Relaxed structures: HfZrVS6

In HfZrVS6, every Hf atom was replaced by Ti, Nb, Mo or Sn. Each began in the structure of HfZrVS6, and the atoms and the lattice relaxed within its symmetry.

HfZrVS6 (P3m1), spin-polarized, unstable to distortion according to a learned potential, relaxed in rev-vdW-DF2 (VASP):
{"group": "P3m1", "cell": {"a": 3.526, "c": 17.123}, "sites": [["Hf", "1a", 0, 0, 0.3382], ["S", "1b", "1/3", "2/3", 0.0838], ["S", "1b", "1/3", "2/3", 0.4254], ["S", "1b", "1/3", "2/3", 0.7436], ["S", "1c", "2/3", "1/3", 0.251], ["S", "1c", "2/3", "1/3", 0.5899], ["S", "1c", "2/3", "1/3", 0.9062], ["V", "1a", 0, 0, 0.6667], ["Zr", "1a", 0, 0, 0.995]]}

NbZrVS6 (P3m1), spin-polarized, relaxed in rev-vdW-DF2 (VASP):
{"group": "P3m1", "cell": {"a": 3.428, "c": 17.165}, "sites": [["Nb", "1a", 0, 0, 0.338], ["S", "1b", "1/3", "2/3", 0.0881], ["S", "1b", "1/3", "2/3", 0.4262], ["S", "1b", "1/3", "2/3", 0.7442], ["S", "1c", "2/3", "1/3", 0.2497], ["S", "1c", "2/3", "1/3", 0.5861], ["S", "1c", "2/3", "1/3", 0.9057], ["V", "1a", 0, 0, 0.6654], ["Zr", "1a", 0, 0, 0.9967]]}

TiZrVS6 (P3m1), held on the lattice of HfZrVS6, spin-polarized, relaxed in rev-vdW-DF2 (VASP):
{"group": "P3m1", "cell": {"a": 3.527, "c": 17.12}, "sites": [["S", "1b", "1/3", "2/3", 0.0871], ["S", "1b", "1/3", "2/3", 0.419], ["S", "1b", "1/3", "2/3", 0.74], ["S", "1c", "2/3", "1/3", 0.2589], ["S", "1c", "2/3", "1/3", 0.5859], ["S", "1c", "2/3", "1/3", 0.9091], ["Ti", "1a", 0, 0, 0.3389], ["V", "1a", 0, 0, 0.663], ["Zr", "1a", 0, 0, 0.9981]]}
